Relaxed structures: Pt3Te4

In Pt3Te4, one Pt atom in 12 (next to 3 Pt and 3 Te) was replaced by Fe, Co or Cd. All runs used one cell of 28 atoms, in which the atoms and the lattice relaxed.

Fe substituting for Pt (next to 3 Pt and 3 Te) in Pt3Te4 (R-3m), 1 in 12, spin-polarized, relaxed in r2SCAN:
{"group": "R3m", "cell": {"a": 8.011, "c": 37.092}, "sites": [["Fe", "3a", 0, 0, 0.1542], ["Pt", "3a", 0, 0, 0.8527], ["Pt", "3a", 0, 0, 0.9997], ["Pt", "9b", 0.0004, 0.5002, 0.1462], ["Pt", "9b", 0.0021, 0.501, 0.8523], ["Pt", "9b", 0.1668, 0.3335, 0.3331], ["Te", "3a", 0, 0, 0.2959], ["Te", "3a", 0, 0, 0.4464], ["Te", "3a", 0, 0, 0.5523], ["Te", "3a", 0, 0, 0.7039], ["Te", "9b", 0.0001, 0.5001, 0.2958], ["Te", "9b", 0.0007, 0.5004, 0.5526], ["Te", "9b", 0.1667, 0.3333, 0.037], ["Te", "9b", 0.1707, 0.3414, 0.7812]]}

Fe substituting for Pt (next to 3 Pt and 3 Te) in Pt3Te4 (R-3m), 1 in 12, spin-polarized, relaxed in PBEsol:
{"group": "R3m", "cell": {"a": 7.981, "c": 35.123}, "sites": [["Fe", "3a", 0, 0, 0.1543], ["Pt", "3a", 0, 0, 0.8529], ["Pt", "3a", 0, 0, 0.9995], ["Pt", "9b", 0.0001, 0.5001, 0.1454], ["Pt", "9b", 0.0023, 0.5012, 0.8521], ["Pt", "9b", 0.1671, 0.3343, 0.3333], ["Te", "3a", 0, 0, 0.2945], ["Te", "3a", 0, 0, 0.4437], ["Te", "3a", 0, 0, 0.5543], ["Te", "3a", 0, 0, 0.706], ["Te", "9b", 0.0001, 0.5, 0.5544], ["Te", "9b", 0.0006, 0.5003, 0.2941], ["Te", "9b", 0.0008, 0.5004, 0.7054], ["Te", "9b", 0.1746, 0.3493, 0.7801]]}

Co substituting for Pt (next to 3 Pt and 3 Te) in Pt3Te4 (R-3m), 1 in 12, relaxed in r2SCAN:
{"group": "R3m", "cell": {"a": 7.997, "c": 36.773}, "sites": [["Co", "3a", 0, 0, 0.1482], ["Pt", "3a", 0, 0, 0.8527], ["Pt", "3a", 0, 0, 0.9998], ["Pt", "9b", 0.0006, 0.5003, 0.1461], ["Pt", "9b", 0.0034, 0.5017, 0.8522], ["Pt", "9b", 0.167, 0.3341, 0.3334], ["Te", "3a", 0, 0, 0.2958], ["Te", "3a", 0, 0, 0.4456], ["Te", "3a", 0, 0, 0.5522], ["Te", "3a", 0, 0, 0.7046], ["Te", "9b", 0.0002, 0.5001, 0.2956], ["Te", "9b", 0.0006, 0.5003, 0.7044], ["Te", "9b", 0.1677, 0.3354, 0.8857], ["Te", "9b", 0.177, 0.3541, 0.783]]}

Co substituting for Pt (next to 3 Pt and 3 Te) in Pt3Te4 (R-3m), 1 in 12, relaxed in PBEsol:
{"group": "R3m", "cell": {"a": 7.966, "c": 35.069}, "sites": [["Co", "3a", 0, 0, 0.1485], ["Pt", "3a", 0, 0, 0.8531], ["Pt", "3a", 0, 0, 0.9997], ["Pt", "9b", 0.0001, 0.5001, 0.1455], ["Pt", "9b", 0.0041, 0.5021, 0.8523], ["Pt", "9b", 0.1673, 0.3345, 0.3335], ["Te", "3a", 0, 0, 0.2945], ["Te", "3a", 0, 0, 0.4437], ["Te", "3a", 0, 0, 0.5537], ["Te", "3a", 0, 0, 0.7064], ["Te", "9b", 0.0007, 0.5003, 0.2941], ["Te", "9b", 0.0009, 0.5005, 0.7058], ["Te", "9b", 0.1675, 0.335, 0.8877], ["Te", "9b", 0.1777, 0.3554, 0.7813]]}

Cd substituting for Pt (next to 3 Pt and 3 Te) in Pt3Te4 (R-3m), 1 in 12, relaxed in r2SCAN:
{"group": "R3m", "cell": {"a": 8.07, "c": 37.111}, "sites": [["Cd", "3a", 0, 0, 0.1473], ["Pt", "3a", 0, 0, 0.0002], ["Pt", "3a", 0, 0, 0.8533], ["Pt", "9b", 0.0008, 0.5004, 0.1478], ["Pt", "9b", 0.001, 0.5005, 0.9997], ["Pt", "9b", 0.1693, 0.3385, 0.1881], ["Te", "3a", 0, 0, 0.2957], ["Te", "3a", 0, 0, 0.4483], ["Te", "3a", 0, 0, 0.5529], ["Te", "3a", 0, 0, 0.7029], ["Te", "9b", 0.0015, 0.5008, 0.5529], ["Te", "9b", 0.0232, 0.5116, 0.4448], ["Te", "9b", 0.1668, 0.3337, 0.6297], ["Te", "9b", 0.1674, 0.3348, 0.0368]]}

Cd substituting for Pt (next to 3 Pt and 3 Te) in Pt3Te4 (R-3m), 1 in 12, relaxed in PBEsol:
{"group": "R3m", "cell": {"a": 8.05, "c": 35.074}, "sites": [["Cd", "3a", 0, 0, 0.147], ["Pt", "3a", 0, 0, 0.0005], ["Pt", "3a", 0, 0, 0.8537], ["Pt", "9b", 0.0005, 0.5003, 0.1471], ["Pt", "9b", 0.0015, 0.5007, 0.9998], ["Pt", "9b", 0.1695, 0.3391, 0.1883], ["Te", "3a", 0, 0, 0.2941], ["Te", "3a", 0, 0, 0.4461], ["Te", "3a", 0, 0, 0.5558], ["Te", "3a", 0, 0, 0.7046], ["Te", "9b", 0.0012, 0.5006, 0.5548], ["Te", "9b", 0.0218, 0.5109, 0.4425], ["Te", "9b", 0.1671, 0.3341, 0.6283], ["Te", "9b", 0.1675, 0.335, 0.0388]]}
